Computed properties of La6SiPb2 (Amm2)

This crystal was modelled from La6GeSb2 (Amm2) by replacing Sb by Pb, then replacing Ge by Si.

How was it computed?
Our DFT code relaxed the cell in r2SCAN, with our DFT code's soft PAW datasets, plane waves to 500 eV, Gaussian smearing of 0.1 eV. That geometry also served for vdW-DF3-opt2 (Quantum ESPRESSO). A copy was also relaxed with the hybrid HSE06 (our DFT code) and PBEsol (our DFT code).

Computing times, on virtual CPUs of a shared AMD EPYC server
Method | k-points | One run
r2SCAN (our DFT code) | 7×4×4 | 2.6 min on 1 CPU
r2SCAN (VASP) | 7×4×4 | not given
PBEsol (our DFT code) | 7×4×4 | 73 s on 1 CPU
vdW-DF3-opt2 (Quantum ESPRESSO) | 7×4×4 | not given
LAK (VASP) | 7×4×4 | not given
HSE06 (our DFT code) | 7×4×4 | 93 s on 6 CPUs
One run is the wall time to compute the 9-atom cell from scratch, at fixed geometry with those k-points, plus any analysis of its bands, orbitals and charges, which differs between methods.

HSE06 tends to make a metal's bands too wide and its moments too large, so a GGA is often nearer to measurement. vdW-DF3-opt2 is a nonlocal van der Waals functional of the third generation, whose exchange and kernel were fitted together to molecular dimers. The density of states is a broadened average over interpolated bands, and can be 20% or more from the value at the Fermi level itself.

Where are the atoms?
The crystal is orthorhombic, Amm2 (No. 38), with a = 4.513 Å, b = 14.829 Å, c = 8.764 Å. Its sites are Si 2a (0, 0, 0.491); Pb 4e (1/2, 0.3156, 0.446); La 2a (0, 0, 0.991), 2b (1/2, 0, 0.730), 4d (0, 0.3034, 0.151), 4e (1/2, 0.1015, 0.311).

What does the calculation predict?
Method | Formation energy (eV/atom) | Volume per atom (Å³) | Density of states at E_F (states/eV per atom)
r2SCAN | −0.636 | 32.59 | 0.81
HSE06 | −0.628 | 32.49 | 0.65
PBEsol | −0.530 | 30.93 | 0.93
vdW-DF3-opt2 | n/a | n/a | 0.98

It has no band gap in r2SCAN, and the states at the Fermi level are mainly La d. It has none in HSE06 either.

What is known of its stability?
The machine-learned potential SevenNet-l3i5 relaxes the crystal into a higher symmetry, or very nearly so.